Relaxed structures: NaLiO4

In NaLiO4, every Li atom was replaced by Zn or Ag. Each began in the structure of NaLiO4, and the atoms and the lattice relaxed within its symmetry.

NaAgO4 (P2/m), held on the lattice of NaLiO4, relaxed in PBEsol (VASP):
{"group": "P2/m", "cell": {"a": 3.998, "b": 3.31, "c": 4.887, "beta": 90.55}, "sites": [["Ag", "1h", 0.5, 0.5, 0.5], ["Na", "1a", 0, 0, 0], ["O", "2m", 0.1486, 0, 0.4299], ["O", "2n", 0.3665, 0.5, 0.9088]]}
